Magnetic moments of Co4Pd8PbSb3 (Pmm2)

The starting structure is that of Pd12PbBi3 (Pmm2), with the Pd on one of its sites replaced by Co, and Bi replaced by Sb.

VASP relaxed the atoms and the lattice in PBE, with PBE PAW potentials (Co, Pd, Sb, Pb_d), a 520 eV cutoff, Gaussian smearing of 0.1 eV and 5×3×6 k-points along the computed cell's own vectors. The spins are collinear and spin–orbit coupling is left out, so no moment has an orbital part. An atom's moment is the part within a sphere round it, so the atoms' moments needn't add up to the cell's. In a test, such moments on V to Ni lay typically 0.2 to 0.4 μB from measured ordered moments. In a test, a search of spin orders like the one below ended with antiparallel spins for three in four known antiferromagnets, and with parallel ones for seven in eight ferromagnets.

Computing times, on virtual CPUs of a shared Intel Xeon server
Method | k-points | Work | Runs | Total CPU time
PBE (VASP) | 5×3×6 | 1 cell of 16 atoms, relaxed | 7 | 2.3 h
A total includes any relaxation, mostly from another method's geometry, and further runs for band edges, spin states, other properties or references, whose cells and meshes can differ.

The PBE formation energy is against the pure elements, each relaxed by the same method, and has no fitted corrections. In a test on known compounds, such values lay typically 0.05 eV per atom from measured enthalpies, and over 0.18 in one case of ten. It doesn't show whether the crystal is stable against other compounds.

The crystal is orthorhombic, Pmm2 (No. 25), with a = 5.741 Å, b = 9.104 Å, c = 4.876 Å. These and the sites are of the conventional cell, and the computed one has 16 atoms.

Element | Site | Position | Spin moment in PBE (μB)
Co | 4i | 0.2178, 0.2467, 0.0023 | 1.55
Pd | 2f | 0.2474, 1/2, 0.3431 | 0.03
Pd | 2e | 0.2497, 0, 0.6675 | 0.03
Pd | 1b | 0, 1/2, 0.8556 | 0.06
Pd | 1a | 0, 0, 0.1597 | 0.07
Pd | 2h | 1/2, 0.2437, 0.4767 | 0.06
Sb | 1c | 1/2, 0, 0.1327 | −0.01
Sb | 2g | 0, 0.2513, 0.5057 | 0.00
Pb | 1d | 1/2, 1/2, 0.8567 | −0.03

Property | Method and value
Net spin moment of the 16-atom cell | PBE gives 6.38 μB
Formation energy | PBE gives −0.092 eV/atom
Volume | PBE gives 15.93 Å³ per atom

In PBE the state given has parallel spins, and no gap or one of under 0.1 eV. Its spins started with sizes of 2.5 μB on Co. The crystal was first relaxed from a start with parallel spins, and two other patterns of signs were then tried at that geometry. The first state is the one given. The nearest other had antiparallel spins that cancel, and lay 5 meV per atom of Co above it. So small a difference leaves the true order open. The relaxation kept the symmetry of the atoms and their starting spins. Any distortions of under 0.02 Å were then averaged out.